Relaxed structures: Pd3In

In Pd3In, one In atom in 8 was replaced by Mg, Cd or Pb. All runs used one cell of 32 atoms, in which the atoms and the lattice relaxed.

Mg substituting for In in Pd3In (I4/mmm), 1 in 8, relaxed in r2SCAN:
{"group": "I4/mmm", "cell": {"a": 8.233, "c": 15.015}, "sites": [["In", "2a", 0, 0, 0], ["In", "4c", 0, 0.5, 0], ["In", "8f", 0.25, 0.25, 0.25], ["Mg", "2b", 0, 0, 0.5], ["Pd", "4d", 0, 0.5, 0.25], ["Pd", "4e", 0, 0, 0.25], ["Pd", "8h", 0.2477, 0.2477, 0.5], ["Pd", "16n", 0, 0.2483, 0.3753], ["Pd", "16n", 0, 0.2504, 0.1246]]}

Mg substituting for In in Pd3In (I4/mmm), 1 in 8, relaxed in PBEsol:
{"group": "I4/mmm", "cell": {"a": 8.158, "c": 14.973}, "sites": [["In", "2a", 0, 0, 0], ["In", "4c", 0, 0.5, 0], ["In", "8f", 0.25, 0.25, 0.25], ["Mg", "2b", 0, 0, 0.5], ["Pd", "4d", 0, 0.5, 0.25], ["Pd", "4e", 0, 0, 0.25], ["Pd", "8h", 0.2478, 0.2478, 0.5], ["Pd", "16n", 0, 0.2484, 0.3753], ["Pd", "16n", 0, 0.2503, 0.1246]]}

Mg substituting for In in Pd3In (I4/mmm), 1 in 8, relaxed in HSE06:
{"group": "I4/mmm", "cell": {"a": 8.275, "c": 14.907}, "sites": [["In", "2a", 0, 0, 0], ["In", "4c", 0, 0.5, 0], ["In", "8f", 0.25, 0.25, 0.25], ["Mg", "2b", 0, 0, 0.5], ["Pd", "4d", 0, 0.5, 0.25], ["Pd", "4e", 0, 0, 0.25], ["Pd", "8h", 0.2479, 0.2479, 0.5], ["Pd", "16n", 0, 0.2485, 0.3752], ["Pd", "16n", 0, 0.2504, 0.1246]]}

Cd substituting for In in Pd3In (I4/mmm), 1 in 8, relaxed in r2SCAN:
{"group": "I4/mmm", "cell": {"a": 8.248, "c": 15.026}, "sites": [["Cd", "2b", 0, 0, 0.5], ["In", "2a", 0, 0, 0], ["In", "4c", 0, 0.5, 0], ["In", "8f", 0.25, 0.25, 0.25], ["Pd", "4d", 0, 0.5, 0.25], ["Pd", "4e", 0, 0, 0.2503], ["Pd", "8h", 0.2496, 0.2496, 0.5], ["Pd", "16n", 0, 0.2499, 0.125], ["Pd", "16n", 0, 0.2507, 0.3745]]}

Cd substituting for In in Pd3In (I4/mmm), 1 in 8, relaxed in PBEsol:
{"group": "I4/mmm", "cell": {"a": 8.168, "c": 14.991}, "sites": [["Cd", "2b", 0, 0, 0.5], ["In", "2a", 0, 0, 0], ["In", "4c", 0, 0.5, 0], ["In", "8f", 0.25, 0.25, 0.25], ["Pd", "4d", 0, 0.5, 0.25], ["Pd", "4e", 0, 0, 0.2502], ["Pd", "8h", 0.2495, 0.2495, 0.5], ["Pd", "16n", 0, 0.25, 0.1249], ["Pd", "16n", 0, 0.2504, 0.3746]]}

Cd substituting for In in Pd3In (I4/mmm), 1 in 8, relaxed in HSE06:
{"group": "I4/mmm", "cell": {"a": 8.29, "c": 14.92}, "sites": [["Cd", "2b", 0, 0, 0.5], ["In", "2a", 0, 0, 0], ["In", "4c", 0, 0.5, 0], ["In", "8f", 0.25, 0.25, 0.25], ["Pd", "4d", 0, 0.5, 0.25], ["Pd", "4e", 0, 0, 0.2503], ["Pd", "8h", 0.2497, 0.2497, 0.5], ["Pd", "16n", 0, 0.2499, 0.125], ["Pd", "16n", 0, 0.2511, 0.3743]]}

Pb substituting for In in Pd3In (I4/mmm), 1 in 8, relaxed in r2SCAN:
{"group": "I4/mmm", "cell": {"a": 8.262, "c": 15.083}, "sites": [["In", "2a", 0, 0, 0], ["In", "4c", 0, 0.5, 0], ["In", "8f", 0.25, 0.25, 0.25], ["Pb", "2b", 0, 0, 0.5], ["Pd", "4d", 0, 0.5, 0.25], ["Pd", "4e", 0, 0, 0.2506], ["Pd", "8h", 0.2464, 0.2464, 0], ["Pd", "16n", 0, 0.2495, 0.1258], ["Pd", "16n", 0, 0.2522, 0.3747]]}

Pb substituting for In in Pd3In (I4/mmm), 1 in 8, relaxed in PBEsol:
{"group": "I4/mmm", "cell": {"a": 8.188, "c": 15.025}, "sites": [["In", "2a", 0, 0, 0], ["In", "4c", 0, 0.5, 0], ["In", "8f", 0.25, 0.25, 0.25], ["Pb", "2b", 0, 0, 0.5], ["Pd", "4d", 0, 0.5, 0.25], ["Pd", "4e", 0, 0, 0.2505], ["Pd", "8h", 0.2466, 0.2466, 0], ["Pd", "16n", 0, 0.2495, 0.1258], ["Pd", "16n", 0, 0.252, 0.3747]]}

Pb substituting for In in Pd3In (I4/mmm), 1 in 8, relaxed in HSE06:
{"group": "I4/mmm", "cell": {"a": 8.303, "c": 14.956}, "sites": [["In", "2a", 0, 0, 0], ["In", "4c", 0, 0.5, 0], ["In", "8f", 0.25, 0.25, 0.25], ["Pb", "2b", 0, 0, 0.5], ["Pd", "4d", 0, 0.5, 0.25], ["Pd", "4e", 0, 0, 0.2505], ["Pd", "8h", 0.2467, 0.2467, 0], ["Pd", "16n", 0, 0.2495, 0.1258], ["Pd", "16n", 0, 0.2517, 0.375]]}
